Relaxed structures: Cu2CdSnS3Se

In Cu2CdSnS3Se, one Sn atom in 4 was replaced by Al, Sb or Bi. All runs used one cell of 32 atoms, in which the atoms and the lattice relaxed.

Cu2CdSnS3Se (Cm), relaxed in PBEsol:
{"group": "Cm", "cell": {"a": 7.91, "b": 7.923, "c": 6.743, "beta": 125.6}, "sites": [["Cd", "2a", 0.494, 0, 0.4792], ["Cu", "4b", 0.0011, 0.2357, 0.0009], ["S", "2a", 0.3866, 0.5, 0.7674], ["S", "4b", 0.3519, 0.2573, 0.2054], ["Se", "2a", 0.3844, 0, 0.7783], ["Sn", "2a", 0.4877, 0.5, 0.4856]]}

Cu2CdSnS3Se (Cm), relaxed in r2SCAN+D3(BJ):
{"group": "Cm", "cell": {"a": 7.942, "b": 7.945, "c": 6.749, "beta": 125.69}, "sites": [["Cd", "2a", 0.4939, 0, 0.479], ["Cu", "4b", 0.0012, 0.2354, 0.0013], ["S", "2a", 0.3867, 0.5, 0.7637], ["S", "4b", 0.3532, 0.2594, 0.2086], ["Se", "2a", 0.381, 0, 0.775], ["Sn", "2a", 0.4882, 0.5, 0.4858]]}

Cu2CdSnS3Se (Cm), relaxed in HSE12s:
{"group": "Cm", "cell": {"a": 8.054, "b": 8.025, "c": 6.833, "beta": 125.77}, "sites": [["Cd", "2a", 0.0054, 0.5, 0.5196], ["Cu", "4b", 0.4999, 0.2635, 0.0001], ["S", "2a", 0.1156, 0, 0.247], ["S", "4b", 0.1418, 0.2379, 0.7813], ["Se", "2a", 0.1256, 0.5, 0.2337], ["Sn", "2a", 0.0111, 0, 0.5137]]}

Cu2CdSnS3Se (Cm), relaxed in HSE06:
{"group": "Cm", "cell": {"a": 8.041, "b": 8.021, "c": 6.821, "beta": 125.77}, "sites": [["Cd", "2a", 0.0057, 0.5, 0.5201], ["Cu", "4b", 0.4996, 0.264, 0.9997], ["S", "2a", 0.115, 0, 0.2439], ["S", "4b", 0.1433, 0.2386, 0.7843], ["Se", "2a", 0.1236, 0.5, 0.2309], ["Sn", "2a", 0.0112, 0, 0.5137]]}

Al substituting for Sn in Cu2CdSnS3Se (Cm), 1 in 4, relaxed in r2SCAN:
32
Lattice="0 7.9168 0 -7.9072 -3.9584 5.4934 7.976 -3.9584 5.4925" pbc="T T T"
Cd -1.933 3.958 2.636
Sn -2.003 0 2.689
Cd 2.086 0 2.663
Sn 1.955 3.958 2.667
S 4.158 0 4.082
S -3.905 0 4.225
S 0.059 3.958 4.212
Se -0.014 0 4.28
Se -3.99 3.958 4.272
Se 3.946 3.958 4.25
Cu 4.031 -1.832 5.439
Cu 4.031 1.832 5.439
Cu 0.011 -2.108 5.554
Cu -3.909 -1.877 5.551
Cu -3.909 1.877 5.551
Cu 0.011 2.108 5.554
S 5.991 -2.055 6.634
S -5.948 -1.908 6.633
S 2.045 -1.907 6.63
S -5.948 1.908 6.633
S 2.045 1.907 6.63
S 5.991 2.055 6.634
S -1.957 -2.151 6.752
S -1.957 2.151 6.752
Al -1.987 -3.958 8.136
Cd -1.902 0 8.072
Cd 2.034 -3.958 8.164
Sn 2.008 0 8.158
Se -0.11 -3.958 9.631
S 0.098 0 9.68
Cu 0.053 -6.006 10.927
Cu 0.053 -1.911 10.927

Al substituting for Sn in Cu2CdSnS3Se (Cm), 1 in 4, relaxed in PBEsol:
32
Lattice="0 7.8411 0 -7.8303 -3.9205 5.4702 7.8958 -3.9205 5.4654" pbc="T T T"
Cd 2.059 0 2.648
Cd -1.917 3.921 2.623
Sn -1.984 0 2.676
Sn 1.932 3.921 2.655
S 4.103 0 4.077
S -3.886 0 4.224
S 0.037 3.921 4.213
Se 0.002 0 4.282
Se -3.937 3.921 4.275
Se 3.92 3.921 4.252
Cu 3.99 -1.814 5.418
Cu 3.99 1.814 5.418
Cu 0.013 -2.086 5.527
Cu -3.875 -1.857 5.525
Cu -3.875 1.857 5.525
Cu 0.013 2.086 5.527
S 5.933 -2.018 6.581
S -5.889 -1.906 6.585
S 2.026 -1.905 6.578
S -5.889 1.906 6.585
S 2.026 1.905 6.578
S 5.933 2.018 6.581
S -1.939 -2.114 6.703
S -1.939 2.114 6.703
Cd -1.887 0 8.044
Al -1.97 -3.921 8.097
Cd 2.017 -3.921 8.119
Sn 1.983 0 8.121
Se -0.098 -3.921 9.601
S 0.076 0 9.655
Cu 0.053 -5.951 10.883
Cu 0.053 -1.89 10.883

Al substituting for Sn in Cu2CdSnS3Se (Cm), 1 in 4, relaxed in r2SCAN+D3(BJ):
32
Lattice="0 7.8735 0 -7.8655 -3.9367 5.4615 7.9322 -3.9367 5.458" pbc="T T T"
Cd 2.073 0 2.646
Cd -1.923 3.937 2.619
Sn -1.992 0 2.674
Sn 1.944 3.937 2.651
S 4.134 0 4.058
S -3.887 0 4.202
S 0.056 3.937 4.189
Se 3.928 3.937 4.228
Se -0.012 0 4.259
Se -3.967 3.937 4.251
Cu 4.008 -1.821 5.407
Cu 4.008 1.821 5.407
Cu 0.01 -2.095 5.522
Cu -3.889 -1.866 5.52
Cu -3.889 1.866 5.52
Cu 0.01 2.095 5.522
S 5.958 -2.042 6.589
S -5.918 -1.899 6.59
S 2.034 -1.899 6.586
S -5.918 1.899 6.59
S 2.034 1.899 6.586
S 5.958 2.042 6.589
S -1.948 -2.138 6.708
S -1.948 2.138 6.708
Cd -1.893 0 8.021
Al -1.977 -3.937 8.087
Cd 2.023 -3.937 8.113
Sn 1.995 0 8.109
Se -0.11 -3.937 9.575
S 0.092 0 9.623
Cu 0.051 -5.973 10.863
Cu 0.051 -1.901 10.863

Al substituting for Sn in Cu2CdSnS3Se (Cm), 1 in 4, relaxed in HSE06:
32
Lattice="0 7.9513 0 -7.9536 -3.9756 5.5181 8.02 -3.9756 5.513" pbc="T T T"
Sn -2.012 0 2.697
Cd 2.108 0 2.676
Cd -1.947 3.976 2.651
Sn 1.969 3.976 2.682
S 4.185 0 4.081
S -3.92 0 4.194
S 0.071 3.976 4.191
Se 3.957 3.976 4.244
Se -0.02 0 4.258
Se -4.026 3.976 4.263
Cu 4.038 -1.838 5.463
Cu 4.038 1.838 5.463
Cu 0 -2.105 5.572
Cu -3.922 -1.883 5.57
Cu -3.922 1.883 5.57
Cu 0 2.105 5.572
S 6.024 -2.075 6.693
S -5.974 -1.904 6.696
S 2.047 -1.905 6.692
S -5.974 1.904 6.696
S 2.047 1.905 6.692
S 6.024 2.075 6.693
S -1.969 -2.16 6.797
S -1.969 2.16 6.797
Cd -1.917 0 8.106
Al -2.004 -3.976 8.166
Cd 2.027 -3.976 8.204
Sn 2.017 0 8.194
Se -0.124 -3.976 9.66
S 0.109 0 9.686
Cu 0.063 -6.024 10.975
Cu 0.063 -1.927 10.975

Sb substituting for Sn in Cu2CdSnS3Se (Cm), 1 in 4, relaxed in r2SCAN:
32
Lattice="0 8.0119 0 -7.9652 -4.006 5.5765 7.9949 -4.006 5.5188" pbc="T T T"
Cu 0.014 1.892 0.015
Cu 0.014 6.119 0.015
Cd 2.071 0 2.648
Sn -2.035 0 2.705
Cd -1.955 4.006 2.663
Sn 1.986 4.006 2.677
S -3.959 0 4.217
S 0.075 4.006 4.215
Se -0.014 0 4.256
Se -4.022 4.006 4.308
Se 3.965 4.006 4.288
S 3.968 0 4.352
Cu 0.026 -2.105 5.517
Cu 0.026 2.105 5.517
Cu -3.944 -1.868 5.553
Cu 3.985 -1.9 5.581
Cu -3.944 1.868 5.553
Cu 3.985 1.9 5.581
S -1.947 -1.985 6.634
S -1.947 1.985 6.634
S 6.003 -2.084 6.699
S -5.945 -1.926 6.726
S 1.986 -1.937 6.73
S -5.945 1.926 6.726
S 1.986 1.937 6.73
S 6.003 2.084 6.699
Sb -2.099 -4.006 8.212
Cd 1.983 -4.006 8.229
Cd -1.927 0 8.218
Sn 1.975 0 8.243
S 0.079 0 9.797
Se -0.065 -4.006 9.883

Sb substituting for Sn in Cu2CdSnS3Se (Cm), 1 in 4, relaxed in PBEsol:
32
Lattice="0 7.9396 0 -7.8862 -3.9698 5.5301 7.9276 -3.9698 5.4901" pbc="T T T"
Cu 0.012 1.872 0.016
Cu 0.012 6.068 0.016
Cd 2.049 0 2.632
Cd -1.933 3.97 2.644
Sn -2.014 0 2.687
Sn 1.963 3.97 2.663
S -3.937 0 4.211
S 0.052 3.97 4.213
Se 0.002 0 4.259
S 3.937 0 4.318
Se -3.967 3.97 4.296
Se 3.943 3.97 4.286
Cu 0.032 -2.09 5.489
Cu -3.914 -1.86 5.51
Cu 3.966 -1.885 5.537
Cu -3.914 1.86 5.51
Cu 3.966 1.885 5.537
Cu 0.032 2.09 5.489
S -1.933 -1.956 6.579
S 5.956 -2.047 6.64
S -1.933 1.956 6.579
S 5.956 2.047 6.64
S -5.889 -1.928 6.654
S 1.982 -1.937 6.657
S -5.889 1.928 6.654
S 1.982 1.937 6.657
Sb -2.051 -3.97 8.156
Cd 1.987 -3.97 8.166
Cd -1.903 0 8.168
Sn 1.965 0 8.185
Se -0.026 -3.97 9.836
S 0.069 0 9.751

Sb substituting for Sn in Cu2CdSnS3Se (Cm), 1 in 4, relaxed in r2SCAN+D3(BJ):
32
Lattice="0 7.9654 0 -7.9227 -3.9827 5.548 7.9454 -3.9827 5.4809" pbc="T T T"
Cu 0.013 1.882 0.015
Cu 0.013 6.084 0.015
Cd 2.058 0 2.625
Cd -1.948 3.983 2.647
Sn -2.027 0 2.693
Sn 1.974 3.983 2.659
S -3.946 0 4.195
Se -0.011 0 4.233
S 0.071 3.983 4.19
S 3.935 0 4.332
Se -3.996 3.983 4.292
Se 3.943 3.983 4.266
Cu 0.028 -2.093 5.48
Cu -3.924 -1.858 5.522
Cu 3.96 -1.894 5.548
Cu -3.924 1.858 5.522
Cu 3.96 1.894 5.548
Cu 0.028 2.093 5.48
S -1.934 -1.969 6.592
S -1.934 1.969 6.592
S 5.967 -2.071 6.654
S -5.913 -1.916 6.683
S 1.973 -1.929 6.688
S -5.913 1.916 6.683
S 1.973 1.929 6.688
S 5.967 2.071 6.654
Sb -2.108 -3.983 8.158
Cd 1.954 -3.983 8.181
Cd -1.921 0 8.174
Sn 1.959 0 8.195
S 0.072 0 9.743
Se -0.085 -3.983 9.823

Sb substituting for Sn in Cu2CdSnS3Se (Cm), 1 in 4, relaxed in HSE06:
32
Lattice="0 8.0589 0 -8.0109 -4.0295 5.5628 8.0638 -4.0295 5.5382" pbc="T T T"
Cu 0.012 1.913 0.016
Cu 0.012 6.145 0.016
Cd 2.076 0 2.649
Sn -2.035 0 2.694
Cd -1.962 4.029 2.673
Sn 2 4.029 2.698
S -3.961 0 4.165
Se -0.026 0 4.231
S 0.088 4.029 4.197
S 4.057 0 4.26
Se -4.059 4.029 4.284
Se 3.973 4.029 4.287
Cu 0.024 -2.107 5.529
Cu -3.974 -1.879 5.543
Cu -3.974 1.879 5.543
Cu 0.024 2.107 5.529
Cu 4.033 -1.901 5.572
Cu 4.033 1.901 5.572
S 6.054 -2.103 6.746
S -1.97 -1.983 6.69
S -1.97 1.983 6.69
S 6.054 2.103 6.746
S -5.983 -1.916 6.759
S 2.016 -1.92 6.761
S -5.983 1.916 6.759
S 2.016 1.92 6.761
Sb -2.047 -4.029 8.189
Cd 2.045 -4.029 8.211
Cd -1.927 0 8.261
Sn 2.011 0 8.257
Se -0.031 -4.029 9.847
S 0.119 0 9.778

Bi substituting for Sn in Cu2CdSnS3Se (Cm), 1 in 4, spin-polarized, relaxed in r2SCAN:
32
Lattice="0 8.0297 0 -7.9886 -4.0148 5.5898 8.0167 -4.0148 5.5296" pbc="T T T"
Cu 0.026 1.885 0.03
Cu 0.026 6.144 0.03
Sn -2.044 0 2.706
Cd 2.091 0 2.671
Cd -1.96 4.015 2.664
Sn 2.005 4.015 2.681
S -3.976 0 4.204
Se -0.015 0 4.241
S 0.084 4.015 4.212
Se -4.038 4.015 4.306
Se 3.988 4.015 4.295
S 3.908 0 4.436
Cu 0.032 -2.104 5.505
Cu -3.965 -1.867 5.547
Cu -3.965 1.867 5.547
Cu 0.032 2.104 5.505
Cu 3.979 -1.925 5.61
Cu 3.979 1.925 5.61
S -1.953 -1.948 6.592
S -1.953 1.948 6.592
S 6.017 -2.093 6.712
S 6.017 2.093 6.712
S 1.971 -1.95 6.755
S -5.944 -1.94 6.754
S -5.944 1.94 6.754
S 1.971 1.95 6.755
Bi -2.103 -4.015 8.248
Cd -1.929 0 8.209
Cd 1.971 -4.015 8.259
Sn 1.967 0 8.26
S 0.071 0 9.823
Se 0.005 -4.015 9.982

Bi substituting for Sn in Cu2CdSnS3Se (Cm), 1 in 4, spin-polarized, relaxed in PBEsol (doubtful):
32
Lattice="0 7.9528 0 -7.9021 -3.9764 5.5553 7.9368 -3.9764 5.5053" pbc="T T T"
Cu 0.023 1.862 0.034
Cu 0.023 6.091 0.034
Cd -1.937 3.976 2.649
Sn -2.02 0 2.695
Cd 2.072 0 2.655
Sn 1.98 3.976 2.668
S -3.954 0 4.203
Se 0.007 0 4.245
S 0.061 3.976 4.215
Se -3.98 3.976 4.302
Se 3.961 3.976 4.298
S 3.868 0 4.413
Cu 0.036 -2.089 5.482
Cu -3.93 -1.856 5.508
Cu -3.93 1.856 5.508
Cu 0.036 2.089 5.482
Cu 3.953 -1.91 5.578
Cu 3.953 1.91 5.578
S -1.936 -1.913 6.547
S -1.936 1.913 6.547
S 5.961 -2.055 6.662
S -5.881 -1.94 6.693
S 1.96 -1.949 6.693
S -5.881 1.94 6.693
S 1.96 1.949 6.693
S 5.961 2.055 6.662
Bi -2.065 -3.976 8.202
Cd 1.958 -3.976 8.209
Cd -1.906 0 8.173
Sn 1.95 0 8.212
S 0.057 0 9.792
Se 0.03 -3.976 9.948

Bi substituting for Sn in Cu2CdSnS3Se (Cm), 1 in 4, spin-polarized, relaxed in r2SCAN+D3(BJ):
32
Lattice="0 7.9821 0 -7.9456 -3.991 5.56 7.9695 -3.991 5.4943" pbc="T T T"
Cu 0.027 1.872 0.033
Cu 0.027 6.11 0.033
Cd 2.08 0 2.649
Cd -1.951 3.991 2.647
Sn -2.035 0 2.695
Sn 1.994 3.991 2.664
S -3.963 0 4.181
Se -0.01 0 4.218
S 0.081 3.991 4.187
Se -4.013 3.991 4.287
Se 3.968 3.991 4.273
S 3.879 0 4.415
Cu 0.035 -2.093 5.47
Cu -3.945 -1.857 5.513
Cu -3.945 1.857 5.513
Cu 0.035 2.093 5.47
Cu 3.956 -1.919 5.58
Cu 3.956 1.919 5.58
S -1.941 -1.933 6.55
S -1.941 1.933 6.55
S 5.983 -2.079 6.669
S -5.911 -1.93 6.711
S 1.958 -1.942 6.713
S -5.911 1.93 6.711
S 1.958 1.942 6.713
S 5.983 2.079 6.669
Bi -2.104 -3.991 8.197
Cd 1.945 -3.991 8.212
Cd -1.92 0 8.164
Sn 1.954 0 8.211
S 0.067 0 9.768
Se -0.009 -3.991 9.927
